Relaxed structures: Sc2GaAl

In Sc2GaAl, every Ga atom was replaced by Si or Zn. Each began in the structure of Sc2GaAl, and the atoms and the lattice relaxed within its symmetry.

Sc2GaAl (Pmma), relaxed in PBEsol (our DFT code):
{"group": "Pmma", "cell": {"a": 4.698, "b": 3.337, "c": 9.403}, "sites": [["Al", "2f", 0.25, 0.5, 0.621], ["Ga", "2f", 0.25, 0.5, 0.1265], ["Sc", "2e", 0.25, 0, 0.3702], ["Sc", "2e", 0.25, 0, 0.878]]}

Sc2GaAl (Pmma), relaxed in BEEF-vdW (VASP):
{"group": "Pmma", "cell": {"a": 4.757, "b": 3.363, "c": 9.527}, "sites": [["Al", "2f", 0.25, 0.5, 0.6199], ["Ga", "2f", 0.25, 0.5, 0.1252], ["Sc", "2e", 0.25, 0, 0.3704], ["Sc", "2e", 0.25, 0, 0.8759]]}

Sc2SiAl (Pmma), unstable to distortion according to a learned potential, relaxed in PBEsol (our DFT code):
{"group": "Pmma", "cell": {"a": 4.301, "b": 3.885, "c": 8.545}, "sites": [["Al", "2f", 0.25, 0.5, 0.6238], ["Sc", "2e", 0.25, 0, 0.3679], ["Sc", "2e", 0.25, 0, 0.8869], ["Si", "2f", 0.25, 0.5, 0.1353]]}

Sc2SiAl (Pmma), unstable to distortion according to a learned potential, relaxed in BEEF-vdW (VASP):
{"group": "Pmma", "cell": {"a": 4.329, "b": 3.917, "c": 8.626}, "sites": [["Al", "2f", 0.25, 0.5, 0.6237], ["Sc", "2e", 0.25, 0, 0.3686], ["Sc", "2e", 0.25, 0, 0.8868], ["Si", "2f", 0.25, 0.5, 0.1366]]}

Sc2ZnAl (Pmma), relaxed in PBEsol (our DFT code):
{"group": "Pmma", "cell": {"a": 4.708, "b": 3.318, "c": 9.416}, "sites": [["Al", "2f", 0.25, 0.5, 0.6237], ["Sc", "2e", 0.25, 0, 0.3695], ["Sc", "2e", 0.25, 0, 0.8791], ["Zn", "2f", 0.25, 0.5, 0.1258]]}

Sc2ZnAl (Pmma), relaxed in BEEF-vdW (VASP):
{"group": "Pmma", "cell": {"a": 4.771, "b": 3.353, "c": 9.544}, "sites": [["Al", "2f", 0.25, 0.5, 0.6231], ["Sc", "2e", 0.25, 0, 0.3707], ["Sc", "2e", 0.25, 0, 0.8767], ["Zn", "2f", 0.25, 0.5, 0.1243]]}

Sc2SiAl (Pmma), held on the lattice of Sc2GaAl, relaxed in r2SCAN (our DFT code):
{"group": "Pmma", "cell": {"a": 4.735, "b": 3.369, "c": 9.478}, "sites": [["Al", "2f", 0.25, 0.5, 0.5989], ["Sc", "2e", 0.25, 0, 0.3467], ["Sc", "2e", 0.25, 0, 0.882], ["Si", "2f", 0.25, 0.5, 0.1185]]}

Sc2SiAl (Pmma), held on the lattice of Sc2GaAl, relaxed in PBEsol (our DFT code):
{"group": "Pmma", "cell": {"a": 4.698, "b": 3.337, "c": 9.403}, "sites": [["Al", "2f", 0.25, 0.5, 0.6011], ["Sc", "2e", 0.25, 0, 0.3474], ["Sc", "2e", 0.25, 0, 0.8814], ["Si", "2f", 0.25, 0.5, 0.1182]]}

Sc2SiAl (Pmma), held on the lattice of Sc2GaAl, relaxed in BEEF-vdW (VASP):
{"group": "Pmma", "cell": {"a": 4.757, "b": 3.363, "c": 9.527}, "sites": [["Al", "2f", 0.25, 0.5, 0.5991], ["Sc", "2e", 0.25, 0, 0.3455], ["Sc", "2e", 0.25, 0, 0.8812], ["Si", "2f", 0.25, 0.5, 0.1168]]}
